Relaxed structures from a DFT study of P on Si's site in GeSi (F-43m)

They can include metastable forms and reference structures, such as a clean host or a free molecule. Learned potentials proposed many of the starting structures, and made any amorphous part.

A periodic cell (Ge27PSi26, charge +1), relaxed in r2SCAN:
54
Lattice="-8.3202 0 8.3202 0 8.3202 8.3202 -8.3202 8.3202 0" pbc="T T T"
Ge -2.767 5.539 2.784
Ge -5.527 8.308 2.791
Si -4.159 4.156 4.158
Si -6.95 6.933 4.165
Si -9.704 9.694 4.158
Ge -2.769 2.777 5.546
Ge -0.006 5.54 5.541
Ge -11.092 5.553 5.544
Ge -2.77 8.303 5.547
Ge -5.532 5.54 5.55
Ge -8.317 8.323 5.554
Ge -5.543 11.093 5.563
Si -6.957 4.169 6.928
Si -9.711 6.945 6.929
Si -4.161 6.938 6.939
Si -12.478 9.695 6.931
Si -6.93 9.709 6.939
Si -9.701 12.479 6.934
Ge -5.543 2.783 8.312
Ge -2.774 5.539 8.311
Ge -8.322 5.562 8.314
Ge -11.084 8.325 8.322
Ge -5.546 8.317 8.321
Ge -0.012 8.311 8.302
Ge -8.318 11.089 8.32
Ge -2.786 11.095 8.318
Ge -5.548 13.855 8.325
Si -9.707 4.169 9.68
Si -12.473 6.932 9.687
Si -6.931 6.939 9.706
P -15.25 9.695 9.709
Si -9.698 9.71 9.708
Si -4.162 9.71 9.704
Si -12.475 12.485 9.731
Si -6.931 12.475 9.707
Si -9.706 15.253 9.724
Ge -8.322 2.784 11.097
Ge -5.541 5.561 11.097
Ge -8.315 8.317 11.091
Ge -2.777 8.322 11.09
Ge -11.076 11.092 11.093
Ge -5.544 11.088 11.091
Ge -8.314 13.856 11.089
Si -9.698 6.937 12.475
Si -12.47 9.738 12.489
Si -6.933 9.711 12.474
Si -15.224 12.486 12.483
Si -9.708 12.495 12.481
Si -12.474 15.265 12.482
Ge -5.548 8.323 13.858
Ge -8.319 11.095 13.85
Si -9.711 9.738 15.244
Si -12.475 12.496 15.251
Si -15.232 15.251 15.25

A periodic cell (Ge27PSi26, charge -1), relaxed in r2SCAN:
54
Lattice="-8.3202 0 8.3202 0 8.3202 8.3202 -8.3202 8.3202 0" pbc="T T T"
Ge -2.774 2.773 0.01
Ge -5.534 2.77 2.783
Ge -11.095 8.306 2.79
Ge -8.37 11.051 2.831
Si -6.957 6.956 4.147
Si -4.153 4.181 4.166
Si -9.729 9.71 4.187
Ge -8.308 2.773 5.545
Ge -2.767 2.777 5.545
Ge -5.546 5.559 5.544
Ge -13.849 8.308 5.546
Ge -8.334 8.305 5.55
Ge -5.551 11.096 5.552
Si -6.918 4.162 6.934
Si -9.698 6.927 6.937
Si -4.16 6.952 6.936
Si -12.447 9.714 6.906
Si -6.939 9.707 6.929
Si -9.705 12.501 6.928
Ge -8.316 5.52 8.322
Ge -2.768 5.559 8.319
Ge -11.086 8.307 8.301
Ge -5.548 8.32 8.324
Ge -13.802 11.052 8.269
Ge -8.326 11.089 8.31
Ge -5.545 13.847 8.323
Ge -8.316 16.623 8.326
Si -9.705 4.163 9.72
Si -6.931 6.93 9.705
Si -12.489 6.959 9.679
Si -9.707 9.708 9.697
Si -4.153 9.708 9.715
P -15.266 9.75 9.694
Si -12.47 12.483 9.691
Si -6.931 12.472 9.706
Si -9.692 15.27 9.731
Ge -11.095 5.561 11.093
Ge -13.878 8.32 11.078
Ge -8.311 8.321 11.088
Ge -11.084 11.096 11.085
Ge -13.867 13.842 11.088
Ge -8.315 13.844 11.092
Si -9.699 6.953 12.476
Si -12.488 9.741 12.468
Si -6.922 9.709 12.485
Si -15.264 12.481 12.484
Si -9.701 12.488 12.481
Si -12.485 15.248 12.475
Ge -8.315 5.56 13.867
Ge -11.094 8.325 13.863
Ge -11.091 13.861 13.866
Si -9.697 9.735 15.26
Si -12.477 12.489 15.256
Si -15.229 15.271 15.267

A periodic cell (Ge27PSi26, atomic moments summing to 0.4 μB), relaxed in r2SCAN:
54
Lattice="-8.3202 0 8.3202 0 8.3202 8.3202 -8.3202 8.3202 0" pbc="T T T"
Ge -2.78 2.781 0.008
Ge -5.539 2.777 2.782
Ge -11.095 8.32 2.785
Ge -5.548 8.322 2.772
Ge -8.352 11.077 2.812
Si -4.154 4.173 4.167
Si -6.953 6.95 4.158
Si -9.719 9.71 4.179
Ge -8.313 2.78 5.542
Ge -11.092 5.551 5.548
Ge -5.54 5.556 5.548
Ge -13.855 8.322 5.547
Ge -8.327 8.319 5.554
Ge -11.09 11.097 5.551
Ge -5.55 11.101 5.557
Si -6.933 4.169 6.935
Si -9.704 6.938 6.936
Si -4.162 6.951 6.94
Si -12.462 9.712 6.923
Si -6.936 9.713 6.935
Si -9.706 12.493 6.933
Ge -8.319 5.543 8.323
Ge -2.77 5.556 8.316
Ge -11.086 8.319 8.312
Ge -5.548 8.326 8.327
Ge -13.828 11.077 8.291
Ge -8.323 11.094 8.317
Ge -5.548 13.858 8.325
Ge -8.325 16.633 8.32
Si -9.708 4.171 9.708
Si -6.931 6.938 9.709
Si -12.484 6.953 9.685
P -15.26 9.733 9.702
Si -9.705 9.712 9.704
Si -4.157 9.714 9.715
Si -12.473 12.489 9.708
Si -6.932 12.478 9.709
Si -9.701 15.267 9.73
Ge -11.095 5.559 11.101
Ge -8.313 8.327 11.092
Ge -11.082 11.101 11.09
Ge -13.864 13.863 11.095
Ge -8.315 13.857 11.093
Si -9.701 6.952 12.478
Si -12.482 9.744 12.478
Si -6.926 9.714 12.484
Si -15.251 12.49 12.486
Si -9.704 12.494 12.483
Si -12.48 15.26 12.482
Ge -8.323 5.559 13.87
Ge -11.094 8.322 13.867
Si -9.705 9.741 15.257
Si -12.478 12.495 15.256
Si -15.232 15.269 15.262

A periodic cell (Ge64PSi63, atomic moments summing to 0.3 μB), relaxed in r2SCAN:
128
Lattice="-11.0936 0 11.0936 0 11.0936 11.0936 -11.0936 11.0936 0" pbc="T T T"
Ge -5.549 5.547 0.002
Ge -5.546 2.774 2.776
Ge -8.316 5.548 2.778
Ge -2.769 5.543 2.777
Ge -5.554 8.328 2.776
Ge -8.323 11.092 2.771
Ge -11.126 13.861 2.808
Si -4.156 4.16 4.162
Si -6.93 6.938 4.163
Si -9.728 9.716 4.153
Si -12.491 12.468 4.175
Ge -5.546 0.003 5.548
Ge -8.318 2.774 5.547
Ge -11.092 5.547 5.546
Ge -5.544 5.544 5.549
Ge -0.002 5.544 5.542
Ge -13.867 8.319 5.546
Ge -8.318 8.328 5.54
Ge -2.772 8.316 5.545
Ge -5.552 11.092 5.542
Ge -13.866 13.862 5.548
Ge -11.101 11.088 5.557
Ge -8.324 13.867 5.555
Si -6.932 4.16 6.937
Si -9.711 6.94 6.934
Si -4.16 6.936 6.934
Si -12.487 9.708 6.938
Si -6.933 9.71 6.933
Si -15.255 12.49 6.932
Si -9.711 12.48 6.936
Si -12.479 15.254 6.928
Ge -13.868 5.546 8.32
Ge -8.317 5.543 8.325
Ge -16.641 8.319 8.321
Ge -11.095 8.322 8.323
Ge -5.549 8.316 8.322
Ge -0.003 8.326 8.328
Ge -13.868 11.097 8.319
Ge -8.319 11.091 8.321
Ge -2.768 11.091 8.326
Ge -16.64 13.862 8.32
Ge -11.095 13.868 8.32
Ge -5.55 13.868 8.323
Ge -13.868 16.635 8.319
Ge -8.322 16.642 8.32
Si -9.712 4.156 9.707
Si -12.482 6.936 9.706
Si -6.937 6.935 9.71
Si -15.249 9.708 9.7
Si -9.708 9.71 9.709
Si -4.16 9.708 9.706
Si -18.012 12.468 9.696
Si -12.482 12.485 9.706
Si -6.934 12.481 9.71
Si -15.26 15.253 9.707
Si -9.708 15.257 9.707
Si -12.483 18.032 9.705
Ge -11.095 5.545 11.093
Ge -5.551 5.545 11.092
Ge -13.864 8.322 11.093
Ge -8.321 8.32 11.095
Ge -2.766 8.326 11.091
Ge -16.631 11.088 11.087
Ge -11.095 11.096 11.092
Ge -5.546 11.09 11.094
Ge -19.376 13.861 11.064
Ge -13.868 13.868 11.093
Ge -8.32 13.868 11.094
Ge -2.782 13.867 11.096
Ge -11.097 16.642 11.09
Ge -8.32 19.404 11.094
Ge -11.097 22.177 11.092
Si -12.482 4.156 12.474
Si -15.255 6.94 12.477
Si -9.707 6.932 12.48
Si -18.034 9.716 12.46
Si -12.478 9.71 12.479
Si -6.935 9.71 12.482
P -20.806 12.496 12.475
Si -15.252 12.48 12.477
Si -9.707 12.484 12.48
Si -4.163 12.479 12.484
Si -18.023 15.251 12.486
Si -12.48 15.257 12.479
Si -6.934 15.255 12.482
Si -15.255 18.035 12.482
Si -9.708 18.023 12.48
Si -12.474 20.806 12.498
Ge -11.092 8.32 13.866
Ge -5.548 8.321 13.869
Ge -13.866 11.092 13.868
Ge -8.32 11.095 13.868
Ge -16.633 13.867 13.865
Ge -11.094 13.868 13.867
Ge -19.411 16.638 13.869
Ge -13.867 16.642 13.866
Ge -11.094 19.404 13.867
Ge -13.872 22.183 13.874
Si -18.033 12.503 15.247
Si -12.477 6.935 15.25
Si -15.254 9.71 15.254
Si -9.706 9.71 15.253
Si -12.478 12.481 15.253
Si -6.933 12.483 15.255
Si -20.796 15.249 15.255
Si -15.253 15.258 15.254
Si -9.706 15.256 15.253
Si -18.025 18.031 15.256
Si -12.481 18.028 15.255
Si -15.259 20.801 15.26
Ge -8.317 8.321 16.639
Ge -11.094 11.09 16.642
Ge -13.864 13.868 16.638
Ge -16.64 16.639 16.641
Si -12.482 9.708 18.028
Si -15.254 12.491 18.027
Si -9.703 12.479 18.025
Si -18.027 15.258 18.028
Si -12.481 15.258 18.026
Si -20.798 18.035 18.025
Si -15.255 18.031 18.026
Si -18.021 20.802 18.023
Ge -11.091 13.867 19.406
Ge -19.407 22.183 19.409
Si -12.475 12.502 20.806
Si -15.256 15.258 20.8
Si -18.026 18.029 20.8
Si -20.783 20.806 20.807

A periodic cell (Ge64PSi63, charge +1), relaxed in r2SCAN:
128
Lattice="-11.0936 0 11.0936 0 11.0936 11.0936 -11.0936 11.0936 0" pbc="T T T"
Ge -5.548 5.548 0.002
Ge -0.008 2.782 2.784
Ge -2.771 5.545 2.78
Ge -5.549 8.323 2.782
Ge -8.312 11.086 2.782
Si -4.164 4.159 4.158
Si -6.937 6.931 4.157
Si -9.726 9.705 4.163
Si -12.484 12.462 4.164
Ge -5.548 0.003 5.546
Ge -2.772 2.783 5.546
Ge -11.093 5.549 5.546
Ge -5.548 5.548 5.546
Ge -0.01 5.547 5.546
Ge -13.868 8.321 5.548
Ge -8.313 8.323 5.546
Ge -2.775 8.321 5.548
Ge -5.549 11.086 5.546
Ge -11.094 11.095 5.558
Ge -8.319 13.87 5.558
Si -6.936 4.158 6.93
Si -9.71 6.934 6.934
Si -4.162 6.934 6.932
Si -12.483 9.705 6.936
Si -6.936 9.709 6.939
Si -15.253 12.477 6.934
Si -9.706 12.481 6.939
Si -12.479 15.252 6.939
Ge -5.549 2.782 8.322
Ge -13.868 5.549 8.319
Ge -8.314 5.545 8.323
Ge -2.775 5.55 8.32
Ge -16.64 8.321 8.32
Ge -11.093 8.322 8.32
Ge -5.546 8.321 8.32
Ge -0.009 8.323 8.323
Ge -13.867 11.095 8.321
Ge -8.321 11.096 8.325
Ge -2.77 11.088 8.324
Ge -11.093 13.867 8.324
Ge -5.546 13.867 8.32
Ge -8.322 16.642 8.321
Si -9.727 4.162 9.706
Si -12.484 6.938 9.703
Si -6.937 6.938 9.709
Si -15.251 9.705 9.704
Si -9.709 9.709 9.708
Si -4.164 9.711 9.709
Si -18.024 12.461 9.703
Si -12.48 12.48 9.708
Si -6.933 12.483 9.707
Si -15.249 15.251 9.708
Si -9.705 15.254 9.707
Si -12.477 18.023 9.71
Ge -8.311 2.782 11.086
Ge -5.548 5.547 11.084
Ge -11.096 5.56 11.092
Ge -13.867 8.322 11.095
Ge -8.322 8.325 11.094
Ge -2.772 8.323 11.085
Ge -16.63 11.094 11.093
Ge -11.093 11.097 11.095
Ge -5.55 11.096 11.095
Ge -0.007 11.085 11.087
Ge -13.865 13.866 11.096
Ge -8.321 13.867 11.094
Ge -2.784 13.87 11.092
Ge -11.091 16.639 11.096
Ge -8.319 19.405 11.092
Si -12.482 4.162 12.46
Si -15.253 6.934 12.478
Si -9.707 6.938 12.481
Si -18.024 9.704 12.461
Si -12.48 9.709 12.478
Si -6.935 9.708 12.482
P -20.801 12.483 12.48
Si -15.251 12.481 12.482
Si -9.707 12.482 12.481
Si -4.164 12.482 12.48
Si -18.024 15.259 12.499
Si -12.479 15.254 12.481
Si -6.934 15.254 12.478
Si -15.253 18.028 12.483
Si -9.706 18.026 12.482
Si -12.485 20.798 12.499
Ge -8.319 5.559 13.87
Ge -11.094 8.325 13.866
Ge -5.547 8.322 13.866
Ge -13.864 11.095 13.866
Ge -8.322 11.096 13.866
Ge -2.784 11.094 13.869
Ge -16.632 13.87 13.869
Ge -11.094 13.867 13.867
Ge -5.55 13.868 13.866
Ge -13.866 16.642 13.866
Ge -8.322 16.637 13.866
Ge -11.096 19.406 13.868
Si -12.479 6.939 15.251
Si -15.249 9.71 15.251
Si -9.705 9.708 15.253
Si -18.024 12.499 15.257
Si -12.48 12.482 15.254
Si -6.935 12.48 15.252
Si -20.781 15.258 15.258
Si -15.251 15.259 15.257
Si -9.709 15.254 15.253
Si -18.023 18.032 15.258
Si -12.485 18.026 15.257
Si -15.257 20.798 15.258
Ge -8.322 8.322 16.641
Ge -11.092 11.096 16.638
Ge -13.868 13.868 16.641
Ge -8.322 13.867 16.637
Ge -16.64 16.642 16.641
Si -12.478 9.71 18.024
Si -15.253 12.482 18.027
Si -9.707 12.481 18.023
Si -18.023 15.259 18.031
Si -12.484 15.259 18.023
Si -20.799 18.028 18.027
Si -15.254 18.028 18.026
Si -18.023 20.797 18.023
Ge -8.319 11.093 19.402
Ge -11.096 13.87 19.402
Si -12.481 12.501 20.799
Si -15.257 15.259 20.797
Si -18.023 18.025 20.796
Si -20.781 20.799 20.797

A periodic cell (Ge27PSi26, charge +1), relaxed in HSE06:
54
Lattice="-8.3202 0 8.3202 0 8.3202 8.3202 -8.3202 8.3202 0" pbc="T T T"
Ge -2.767 5.539 2.784
Ge -5.527 8.308 2.791
Si -4.159 4.156 4.158
Si -6.95 6.933 4.165
Si -9.704 9.694 4.158
Ge -2.769 2.777 5.546
Ge -0.006 5.54 5.541
Ge -11.092 5.553 5.544
Ge -2.77 8.303 5.547
Ge -5.532 5.54 5.55
Ge -8.317 8.323 5.554
Ge -5.543 11.093 5.563
Si -6.957 4.169 6.928
Si -9.711 6.945 6.929
Si -4.161 6.938 6.939
Si -12.478 9.695 6.931
Si -6.93 9.709 6.939
Si -9.701 12.479 6.934
Ge -5.543 2.783 8.312
Ge -2.774 5.539 8.311
Ge -8.322 5.562 8.314
Ge -11.084 8.325 8.322
Ge -5.546 8.317 8.321
Ge -0.012 8.311 8.302
Ge -8.318 11.089 8.32
Ge -2.786 11.095 8.318
Ge -5.548 13.855 8.325
Si -9.707 4.169 9.68
Si -12.473 6.932 9.687
Si -6.931 6.939 9.706
P -15.25 9.695 9.709
Si -9.698 9.71 9.708
Si -4.162 9.71 9.704
Si -12.475 12.485 9.731
Si -6.931 12.475 9.707
Si -9.706 15.253 9.724
Ge -8.322 2.784 11.097
Ge -5.541 5.561 11.097
Ge -8.315 8.317 11.091
Ge -2.777 8.322 11.09
Ge -11.076 11.092 11.093
Ge -5.544 11.088 11.091
Ge -8.314 13.856 11.089
Si -9.698 6.937 12.475
Si -12.47 9.738 12.489
Si -6.933 9.711 12.474
Si -15.224 12.486 12.483
Si -9.708 12.495 12.481
Si -12.474 15.265 12.482
Ge -5.548 8.323 13.858
Ge -8.319 11.095 13.85
Si -9.711 9.738 15.244
Si -12.475 12.496 15.251
Si -15.232 15.251 15.25

A periodic cell (Ge27PSi26, net moment 1 μB), relaxed in HSE06:
54
Lattice="-8.3202 0 8.3202 0 8.3202 8.3202 -8.3202 8.3202 0" pbc="T T T"
Ge -2.776 2.781 0.01
Ge -5.546 5.543 0.003
Ge -8.315 8.322 0.008
Ge -5.539 2.778 2.782
Ge -8.317 5.542 2.774
Ge -11.093 8.323 2.788
Ge -8.36 11.067 2.821
Si -4.153 4.172 4.169
Si -6.951 6.954 4.156
Si -9.722 9.715 4.182
Ge -8.311 2.781 5.545
Ge -11.091 5.553 5.55
Ge -5.543 5.555 5.547
Ge -13.854 8.323 5.549
Ge -11.09 11.095 5.549
Ge -8.329 8.322 5.551
Ge -5.553 11.102 5.554
Si -6.926 4.163 6.939
Si -9.701 6.939 6.939
Si -4.16 6.947 6.938
Si -12.458 9.717 6.917
Si -6.937 9.713 6.935
Si -9.709 12.491 6.931
Ge -8.317 5.539 8.324
Ge -2.768 5.555 8.32
Ge -11.089 8.322 8.311
Ge -5.546 8.325 8.324
Ge -13.818 11.066 8.283
Ge -8.322 11.098 8.318
Si -9.703 4.164 9.715
Si -6.932 6.939 9.709
Si -12.484 6.954 9.69
P -15.261 9.748 9.703
Si -9.705 9.713 9.703
Si -4.157 9.713 9.715
Si -12.477 12.485 9.702
Si -6.93 12.482 9.71
Si -9.7 15.272 9.727
Ge -11.094 5.555 11.099
Ge -13.877 8.33 11.083
Ge -8.316 8.325 11.094
Ge -11.086 11.101 11.088
Ge -13.866 13.859 11.094
Si -9.703 6.947 12.48
Si -12.486 9.741 12.475
Si -6.926 9.713 12.485
Si -15.258 12.484 12.481
Si -9.706 12.492 12.483
Si -12.482 15.259 12.479
Ge -8.321 5.555 13.87
Ge -11.094 8.325 13.867
Si -9.702 9.739 15.26
Si -12.478 12.492 15.256
Si -15.236 15.272 15.26

A periodic cell (Ge27PSi26, charge -1), relaxed in HSE06:
54
Lattice="-8.3202 0 8.3202 0 8.3202 8.3202 -8.3202 8.3202 0" pbc="T T T"
Ge -2.771 2.774 0.012
Ge -8.31 8.308 0.012
Ge -5.534 2.774 2.784
Ge -11.09 8.309 2.794
Ge -8.378 11.039 2.841
Si -6.954 6.961 4.146
Si -4.149 4.18 4.168
Si -9.732 9.714 4.192
Ge -8.306 2.774 5.549
Ge -11.09 5.542 5.547
Ge -5.548 5.558 5.541
Ge -13.842 8.311 5.549
Ge -8.337 8.307 5.547
Ge -11.09 11.092 5.546
Ge -5.554 11.097 5.547
Si -6.909 4.155 6.938
Si -9.696 6.928 6.94
Si -4.16 6.948 6.935
Si -12.444 9.717 6.904
Si -6.942 9.707 6.926
Si -9.709 12.496 6.925
Ge -8.316 5.514 8.322
Ge -2.766 5.558 8.32
Ge -11.089 8.308 8.299
Ge -5.547 8.322 8.323
Ge -13.792 11.041 8.263
Ge -8.325 11.092 8.31
Ge -5.544 13.854 8.32
Si -9.701 4.156 9.728
Si -6.931 6.927 9.706
Si -12.491 6.963 9.681
Si -9.709 9.707 9.694
Si -4.152 9.707 9.719
P -15.268 9.761 9.692
Si -12.474 12.478 9.682
Si -6.93 12.477 9.708
Si -9.693 15.275 9.727
Ge -11.096 5.559 11.089
Ge -13.887 8.329 11.068
Ge -8.313 8.322 11.089
Ge -11.088 11.097 11.082
Ge -13.865 13.837 11.09
Ge -8.317 13.853 11.094
Si -9.702 6.949 12.476
Si -12.492 9.738 12.463
Si -6.919 9.707 12.487
Si -15.274 12.477 12.48
Si -9.7 12.485 12.48
Si -12.484 15.249 12.474
Ge -8.315 5.559 13.869
Ge -11.094 8.328 13.863
Si -9.695 9.732 15.264
Si -12.478 12.485 15.256
Si -15.232 15.277 15.265

A periodic cell (Ge27PSi26, charge +1), relaxed in DD-RSH-CAM:
54
Lattice="-8.3202 0 8.3202 0 8.3202 8.3202 -8.3202 8.3202 0" pbc="T T T"
Ge -2.767 5.539 2.784
Ge -5.527 8.308 2.791
Si -4.159 4.156 4.158
Si -6.95 6.933 4.165
Si -9.704 9.694 4.158
Ge -2.769 2.777 5.546
Ge -0.006 5.54 5.541
Ge -11.092 5.553 5.544
Ge -2.77 8.303 5.547
Ge -5.532 5.54 5.55
Ge -8.317 8.323 5.554
Ge -5.543 11.093 5.563
Si -6.957 4.169 6.928
Si -9.711 6.945 6.929
Si -4.161 6.938 6.939
Si -12.478 9.695 6.931
Si -6.93 9.709 6.939
Si -9.701 12.479 6.934
Ge -5.543 2.783 8.312
Ge -2.774 5.539 8.311
Ge -8.322 5.562 8.314
Ge -11.084 8.325 8.322
Ge -5.546 8.317 8.321
Ge -0.012 8.311 8.302
Ge -8.318 11.089 8.32
Ge -2.786 11.095 8.318
Ge -5.548 13.855 8.325
Si -9.707 4.169 9.68
Si -12.473 6.932 9.687
Si -6.931 6.939 9.706
P -15.25 9.695 9.709
Si -9.698 9.71 9.708
Si -4.162 9.71 9.704
Si -12.475 12.485 9.731
Si -6.931 12.475 9.707
Si -9.706 15.253 9.724
Ge -8.322 2.784 11.097
Ge -5.541 5.561 11.097
Ge -8.315 8.317 11.091
Ge -2.777 8.322 11.09
Ge -11.076 11.092 11.093
Ge -5.544 11.088 11.091
Ge -8.314 13.856 11.089
Si -9.698 6.937 12.475
Si -12.47 9.738 12.489
Si -6.933 9.711 12.474
Si -15.224 12.486 12.483
Si -9.708 12.495 12.481
Si -12.474 15.265 12.482
Ge -5.548 8.323 13.858
Ge -8.319 11.095 13.85
Si -9.711 9.738 15.244
Si -12.475 12.496 15.251
Si -15.232 15.251 15.25

A periodic cell (Ge27PSi26, net moment 1 μB), relaxed in DD-RSH-CAM:
54
Lattice="-8.3202 0 8.3202 0 8.3202 8.3202 -8.3202 8.3202 0" pbc="T T T"
Ge -2.78 2.781 0.008
Ge -5.539 2.777 2.782
Ge -11.095 8.32 2.785
Ge -5.548 8.322 2.772
Ge -8.352 11.077 2.812
Si -4.154 4.173 4.167
Si -6.953 6.95 4.158
Si -9.719 9.71 4.179
Ge -8.313 2.78 5.542
Ge -11.092 5.551 5.548
Ge -5.54 5.556 5.548
Ge -13.855 8.322 5.547
Ge -8.327 8.319 5.554
Ge -11.09 11.097 5.551
Ge -5.55 11.101 5.557
Si -6.933 4.169 6.935
Si -9.704 6.938 6.936
Si -4.162 6.951 6.94
Si -12.462 9.712 6.923
Si -6.936 9.713 6.935
Si -9.706 12.493 6.933
Ge -8.319 5.543 8.323
Ge -2.77 5.556 8.316
Ge -11.086 8.319 8.312
Ge -5.548 8.326 8.327
Ge -13.828 11.077 8.291
Ge -8.323 11.094 8.317
Ge -5.548 13.858 8.325
Ge -8.325 16.633 8.32
Si -9.708 4.171 9.708
Si -6.931 6.938 9.709
Si -12.484 6.953 9.685
P -15.26 9.733 9.702
Si -9.705 9.712 9.704
Si -4.157 9.714 9.715
Si -12.473 12.489 9.708
Si -6.932 12.478 9.709
Si -9.701 15.267 9.73
Ge -11.095 5.559 11.101
Ge -8.313 8.327 11.092
Ge -11.082 11.101 11.09
Ge -13.864 13.863 11.095
Ge -8.315 13.857 11.093
Si -9.701 6.952 12.478
Si -12.482 9.744 12.478
Si -6.926 9.714 12.484
Si -15.251 12.49 12.486
Si -9.704 12.494 12.483
Si -12.48 15.26 12.482
Ge -8.323 5.559 13.87
Ge -11.094 8.322 13.867
Si -9.705 9.741 15.257
Si -12.478 12.495 15.256
Si -15.232 15.269 15.262

A periodic cell (Ge27PSi26, charge -1), relaxed in DD-RSH-CAM:
54
Lattice="-8.3202 0 8.3202 0 8.3202 8.3202 -8.3202 8.3202 0" pbc="T T T"
Ge -2.774 2.773 0.01
Ge -5.534 2.77 2.783
Ge -11.095 8.306 2.79
Ge -8.37 11.051 2.831
Si -6.957 6.956 4.147
Si -4.153 4.181 4.166
Si -9.729 9.71 4.187
Ge -8.308 2.773 5.545
Ge -2.767 2.777 5.545
Ge -5.546 5.559 5.544
Ge -13.849 8.308 5.546
Ge -8.334 8.305 5.55
Ge -5.551 11.096 5.552
Si -6.918 4.162 6.934
Si -9.698 6.927 6.937
Si -4.16 6.952 6.936
Si -12.447 9.714 6.906
Si -6.939 9.707 6.929
Si -9.705 12.501 6.928
Ge -8.316 5.52 8.322
Ge -2.768 5.559 8.319
Ge -11.086 8.307 8.301
Ge -5.548 8.32 8.324
Ge -13.802 11.052 8.269
Ge -8.326 11.089 8.31
Ge -5.545 13.847 8.323
Ge -8.316 16.623 8.326
Si -9.705 4.163 9.72
Si -6.931 6.93 9.705
Si -12.489 6.959 9.679
Si -9.707 9.708 9.697
Si -4.153 9.708 9.715
P -15.266 9.75 9.694
Si -12.47 12.483 9.691
Si -6.931 12.472 9.706
Si -9.692 15.27 9.731
Ge -11.095 5.561 11.093
Ge -13.878 8.32 11.078
Ge -8.311 8.321 11.088
Ge -11.084 11.096 11.085
Ge -13.867 13.842 11.088
Ge -8.315 13.844 11.092
Si -9.699 6.953 12.476
Si -12.488 9.741 12.468
Si -6.922 9.709 12.485
Si -15.264 12.481 12.484
Si -9.701 12.488 12.481
Si -12.485 15.248 12.475
Ge -8.315 5.56 13.867
Ge -11.094 8.325 13.863
Ge -11.091 13.861 13.866
Si -9.697 9.735 15.26
Si -12.477 12.489 15.256
Si -15.229 15.271 15.267
